Relaxed structures: Nb3VC3

In Nb3VC3, every V atom was replaced by Cr or Ta. Each began in the structure of Nb3VC3, and the atoms and the lattice relaxed within its symmetry.

Nb3VC3 (R3m), unstable to distortion according to a learned potential, relaxed in PBEsol (VASP):
{"group": "R3m", "cell": {"a": 3.081, "c": 29.626}, "sites": [["C", "3a", 0, 0, 0.2422], ["C", "3a", 0, 0, 0.7548], ["C", "3a", 0, 0, 0.9993], ["Nb", "3a", 0, 0, 0.1285], ["Nb", "3a", 0, 0, 0.3776], ["Nb", "3a", 0, 0, 0.6209], ["V", "3a", 0, 0, 0.8767]]}

Nb3CrC3 (R3m), relaxed in PBEsol (VASP):
{"group": "R3m", "cell": {"a": 3.073, "c": 29.023}, "sites": [["C", "3a", 0, 0, 0.0012], ["C", "3a", 0, 0, 0.2439], ["C", "3a", 0, 0, 0.7612], ["Cr", "3a", 0, 0, 0.123], ["Nb", "3a", 0, 0, 0.3804], ["Nb", "3a", 0, 0, 0.6218], ["Nb", "3a", 0, 0, 0.8687]]}

Nb3TaC3 (R3m), unstable to distortion according to a learned potential, relaxed in r2SCAN (VASP):
{"group": "R3m", "cell": {"a": 3.139, "c": 30.665}, "sites": [["C", "3a", 0, 0, 0], ["C", "3a", 0, 0, 0.2473], ["C", "3a", 0, 0, 0.7526], ["Nb", "3a", 0, 0, 0.1246], ["Nb", "3a", 0, 0, 0.3771], ["Nb", "3a", 0, 0, 0.6229], ["Ta", "3a", 0, 0, 0.8754]]}

Nb3TaC3 (R3m), unstable to distortion according to a learned potential, relaxed in PBEsol (VASP):
{"group": "R3m", "cell": {"a": 3.118, "c": 30.426}, "sites": [["C", "3a", 0, 0, 0.2472], ["C", "3a", 0, 0, 0.7527], ["C", "3a", 0, 0, 0], ["Nb", "3a", 0, 0, 0.3771], ["Nb", "3a", 0, 0, 0.6229], ["Nb", "3a", 0, 0, 0.8754], ["Ta", "3a", 0, 0, 0.1247]]}
